Relaxed structures: Zr8Au

Films of Zr8Au with (100) faces were cut to different thicknesses. Each has the bulk's composition, and bare surfaces. Indices refer to the conventional cell of the ordered crystal (I4/mmm). On the cubic axes of the simpler crystal in which Zr and Au aren't told apart, (100) is of the type {110}. The in-plane lattice was held at the bulk's, and all atoms relaxed.

Zr8Au (I4/mmm), relaxed in PBEsol:
{"group": "I4/mmm", "cell": {"a": 9.548, "c": 4.22}, "sites": [["Au", "2a", 0, 0, 0], ["Zr", "8h", 0.1657, 0.1657, 0.5], ["Zr", "8i", 0, 0.3318, 0]]}

The (100) surface of Zr8Au (I4/mmm), 4.8 Å film, relaxed in r2SCAN:
9
Lattice="9.6153 0 0 0 4.3437 0 0 0 16.2157" pbc="T T F"
Zr 0 0 6.575
Zr 3.392 0 6.648
Zr 6.223 0 6.648
Zr 1.556 2.172 8.108
Au 4.808 2.172 8.108
Zr 8.06 2.172 8.108
Zr 0 0 9.641
Zr 3.392 0 9.568
Zr 6.223 0 9.568

The (100) surface of Zr8Au (I4/mmm), 4.8 Å film, relaxed in PBEsol:
9
Lattice="9.5484 0 0 0 4.2194 0 0 0 16.2157" pbc="T T F"
Zr 0 0 6.582
Zr 3.347 0 6.665
Zr 6.202 0 6.665
Zr 1.54 2.11 8.108
Au 4.774 2.11 8.108
Zr 8.008 2.11 8.108
Zr 0 0 9.634
Zr 3.347 0 9.551
Zr 6.202 0 9.551

The (100) surface of Zr8Au (I4/mmm), 9.6 Å film, relaxed in r2SCAN:
18
Lattice="9.6153 0 0 0 4.3437 0 0 0 20.9983" pbc="T T F"
Zr 3.424 0 6.594
Zr 6.191 0 6.594
Zr 0 0 6.734
Au 4.808 2.172 7.91
Zr 1.61 2.172 8.177
Zr 8.005 2.172 8.177
Zr 3.153 0 9.649
Zr 6.462 0 9.649
Zr 0 0 9.861
Zr 4.808 2.172 11.137
Zr 1.655 2.172 11.349
Zr 7.961 2.172 11.349
Zr 3.197 0 12.821
Zr 6.418 0 12.821
Au 0 0 13.088
Zr 4.808 2.172 14.265
Zr 1.383 2.172 14.405
Zr 8.232 2.172 14.405

The (100) surface of Zr8Au (I4/mmm), 9.6 Å film, relaxed in PBEsol:
18
Lattice="9.5484 0 0 0 4.2194 0 0 0 20.9983" pbc="T T F"
Zr 3.371 0 6.629
Zr 6.178 0 6.629
Zr 0 0 6.746
Au 4.774 2.11 7.941
Zr 1.603 2.11 8.174
Zr 7.945 2.11 8.174
Zr 3.151 0 9.656
Zr 6.398 0 9.656
Zr 0 0 9.849
Zr 4.774 2.11 11.15
Zr 1.623 2.11 11.342
Zr 7.925 2.11 11.342
Zr 3.171 0 12.824
Zr 6.378 0 12.824
Au 0 0 13.058
Zr 4.774 2.11 14.253
Zr 1.404 2.11 14.369
Zr 8.145 2.11 14.369

The (100) surface of Zr8Au (I4/mmm), 14.3 Å film, relaxed in r2SCAN:
27
Lattice="9.6153 0 0 0 4.3437 0 0 0 25.7809" pbc="T T F"
Zr 3.446 0 6.589
Zr 6.169 0 6.589
Zr 0 0 6.684
Au 4.808 2.172 7.919
Zr 1.608 2.172 8.161
Zr 8.007 2.172 8.161
Zr 3.194 0 9.643
Zr 6.421 0 9.643
Zr 0 0 9.807
Zr 1.632 2.172 11.292
Zr 4.808 2.172 11.266
Zr 7.983 2.172 11.292
Au 0 0 12.89
Zr 3.205 0 12.89
Zr 6.41 0 12.89
Zr 1.632 2.172 14.489
Zr 4.808 2.172 14.515
Zr 7.983 2.172 14.489
Zr 0 0 15.974
Zr 3.194 0 16.138
Zr 6.421 0 16.138
Zr 1.608 2.172 17.62
Zr 8.007 2.172 17.62
Au 4.808 2.172 17.862
Zr 0 0 19.097
Zr 3.446 0 19.192
Zr 6.169 0 19.192

The (100) surface of Zr8Au (I4/mmm), 14.3 Å film, relaxed in PBEsol:
27
Lattice="9.5484 0 0 0 4.2194 0 0 0 25.7809" pbc="T T F"
Zr 3.38 0 6.631
Zr 6.168 0 6.631
Zr 0 0 6.717
Au 4.774 2.11 7.947
Zr 1.602 2.11 8.173
Zr 7.947 2.11 8.173
Zr 3.188 0 9.659
Zr 6.36 0 9.659
Zr 0 0 9.816
Zr 1.622 2.11 11.306
Zr 4.774 2.11 11.253
Zr 7.927 2.11 11.306
Au 0 0 12.89
Zr 3.189 0 12.89
Zr 6.359 0 12.89
Zr 1.622 2.11 14.475
Zr 4.774 2.11 14.528
Zr 7.927 2.11 14.475
Zr 0 0 15.965
Zr 3.188 0 16.122
Zr 6.36 0 16.122
Zr 1.602 2.11 17.607
Zr 7.947 2.11 17.607
Au 4.774 2.11 17.834
Zr 0 0 19.064
Zr 3.38 0 19.15
Zr 6.168 0 19.15

The (100) surface of Zr8Au (I4/mmm), 19.1 Å film, relaxed in r2SCAN:
36
Lattice="9.6153 0 0 0 4.3437 0 0 0 30.5635" pbc="T T F"
Zr 3.445 0 6.574
Zr 6.17 0 6.574
Zr 0 0 6.694
Au 4.808 2.172 7.899
Zr 1.601 2.172 8.156
Zr 8.014 2.172 8.156
Zr 3.187 0 9.625
Zr 6.428 0 9.625
Zr 0 0 9.831
Zr 4.808 2.172 11.22
Zr 1.632 2.172 11.289
Zr 7.983 2.172 11.289
Zr 3.197 0 12.847
Zr 6.418 0 12.847
Au 0 0 12.937
Zr 4.808 2.172 14.439
Zr 1.589 2.172 14.48
Zr 8.026 2.172 14.48
Zr 0 0 16.124
Zr 3.218 0 16.084
Zr 6.397 0 16.084
Au 4.808 2.172 17.626
Zr 1.61 2.172 17.717
Zr 8.005 2.172 17.717
Zr 0 0 19.344
Zr 3.176 0 19.275
Zr 6.44 0 19.275
Zr 4.808 2.172 20.732
Zr 1.62 2.172 20.938
Zr 7.995 2.172 20.938
Zr 3.207 0 22.407
Zr 6.408 0 22.407
Au 0 0 22.664
Zr 4.808 2.172 23.869
Zr 1.362 2.172 23.989
Zr 8.253 2.172 23.989

The (100) surface of Zr8Au (I4/mmm), 19.1 Å film, relaxed in PBEsol:
36
Lattice="9.5484 0 0 0 4.2194 0 0 0 30.5635" pbc="T T F"
Zr 3.383 0 6.628
Zr 6.166 0 6.628
Zr 0 0 6.726
Au 4.774 2.11 7.944
Zr 1.596 2.11 8.175
Zr 7.952 2.11 8.175
Zr 3.181 0 9.654
Zr 6.368 0 9.654
Zr 0 0 9.835
Zr 4.774 2.11 11.232
Zr 1.617 2.11 11.312
Zr 7.931 2.11 11.312
Au 0 0 12.931
Zr 3.178 0 12.862
Zr 6.37 0 12.862
Zr 1.576 2.11 14.474
Zr 4.774 2.11 14.464
Zr 7.972 2.11 14.474
Zr 0 0 16.1
Zr 3.198 0 16.089
Zr 6.351 0 16.089
Au 4.774 2.11 17.633
Zr 1.596 2.11 17.702
Zr 7.952 2.11 17.702
Zr 0 0 19.331
Zr 3.157 0 19.252
Zr 6.392 0 19.252
Zr 4.774 2.11 20.728
Zr 1.594 2.11 20.909
Zr 7.955 2.11 20.909
Zr 3.178 0 22.389
Zr 6.37 0 22.389
Au 0 0 22.62
Zr 4.774 2.11 23.838
Zr 1.391 2.11 23.935
Zr 8.157 2.11 23.935
